Computed properties of PbSn2SSe2 (I4/mmm)

The starting structure is a calculated one from the Alexandria database (agm004751328).

How was it computed?
Structure relaxed by PBEsol in our DFT code. Relaxed separately: the machine-learned potential PET-OMat-S.

Computing times, on virtual CPUs of a shared AMD EPYC server
Method | k-points | One run
PBEsol (our DFT code) | 6×6×6 | 26 s on 1 CPU
r2SCAN (VASP) | 6×6×6 | not given
HSE06 (our DFT code) | 4×4×4 | 70 s on 1 CPU
PET-OMat-S | n/a | under 1 s on 1 CPU
One run is the wall time to compute the 6-atom cell from scratch, at fixed geometry with those k-points, plus any analysis of its bands, orbitals and charges, which differs between methods. Semilocal runs correct the energies, forces and stresses of HSE06 (our DFT code) for a coarse k-mesh, and a single run's time leaves them out.

The formation energy's elemental references include the S8 molecule.

Where are the atoms?
The crystal is tetragonal (I4/mmm). Its primitive cell in POSCAR format:
PbSn2SSe2
1.0
2.9619 0 2.9619
2.9619 0 -2.9619
2.9619 8.8954 0
S Se Sn Pb
1 2 2 1
Direct
0.4898 0.5102 0
0.82 0.8404 0.3396
0.1596 0.18 0.6604
0.3273 0.3477 0.325
0.6523 0.6727 0.675
0.9898 0.0102 0

Sn has 1 S at 2.89 and 5 Se at 2.96 to 2.98 Å; Pb has 4 S at 2.96 and 2 Se at 3.02 Å.

What does the calculation predict?
Formation energy (eV/atom): PBEsol gives −0.485, PET-OMat-S gives −0.472
Volume per atom (Å³): PBEsol gives 26.01, PET-OMat-S gives 27.56
Bulk modulus (GPa): PBEsol gives 57, PET-OMat-S gives 47
Shear modulus (GPa): PBEsol gives 29, PET-OMat-S gives 21
Debye temperature from elasticity (K): PBEsol gives 233, PET-OMat-S gives 200
Highest TO phonon at Γ (cm⁻¹): PBEsol gives 138, PET-OMat-S gives 130

It has no band gap in PBEsol.

What is known of its stability?
The polar vibrations of monochalcogenides of Ge, Sn or Pb are sensitive to the pseudopotential, the basis and, with a narrow gap or none, the k-mesh. Under one functional, two programs can differ on them by tens of cm⁻¹, and even on whether the cell is stable, so a difference between methods needn't come from the functional. At 0 K, PBEsol finds no imaginary vibration at the zone centre, though PET-OMat-S finds it unstable, with imaginary vibration at the zone centre (down to 46i cm⁻¹).